Monoclinic La2Lu2N3F3 from first principles

This crystal was built from La2Y2N3F3 (Pm; itself made from La2O3 by substitution) by replacing Y by Lu.

Structure relaxed by r2SCAN in the program VASP. Also run on that structure: the hybrid HSE06@PBE (GPAW). Relaxed separately: PBEsol (VASP) and the machine-learned potential SevenNet-l3i5+D3(BJ).

Computing times, on virtual CPUs of a shared Intel Xeon server
Method | k-points | One run
r2SCAN (VASP) | 4×7×4 | not given
r2SCAN (GPAW) | 4×7×4 | 63 min on 8 CPUs
PBEsol (VASP) | 4×7×4 | not given
HSE06@PBE (GPAW) | 2×4×2 | 4.6 min on 4 CPUs
SevenNet-l3i5+D3(BJ) | n/a | under 1 s on 1 CPU
One run is the wall time to compute the 10-atom cell from scratch, at fixed geometry with those k-points, plus any analysis of its bands, orbitals and charges, which differs between methods.

The crystal is monoclinic (Pm). Its primitive cell in POSCAR format:
La2Lu2N3F3
1.0
6.0527 0 0.1264
0 3.7076 0
0.1407 0 7.0283
N F Lu La
3 3 2 2
Direct
0.6243 0.5 0.8172
0.9667 0 0.989
0.3691 0.5 0.1809
0.3628 0 0.6274
0.7593 0 0.364
0.0079 0.5 0.5558
0.7456 0 0.6956
0.7317 0.5 0.1
0.2364 0.5 0.8588
0.1963 0 0.3114

Band gap (eV): r2SCAN gives 1.56, HSE06@PBE gives 2.33, PBEsol gives 1.16
Formation energy (eV/atom): r2SCAN gives −2.773, PBEsol gives −2.536, SevenNet-l3i5+D3(BJ) gives −2.638
Volume per atom (Å³): r2SCAN gives 15.77, PBEsol gives 15.41, SevenNet-l3i5+D3(BJ) gives 15.53
Harmonic-mean electron mass (m_e): r2SCAN gives 0.780, PBEsol gives 0.732
Harmonic-mean hole mass (m_e): r2SCAN gives 1.14, PBEsol gives 1.14

In r2SCAN the gap is indirect; the valence edge is mainly N p; the conduction edge is mainly Lu d and La d.

At 0 K, SevenNet-l3i5+D3(BJ) finds it unstable against strain.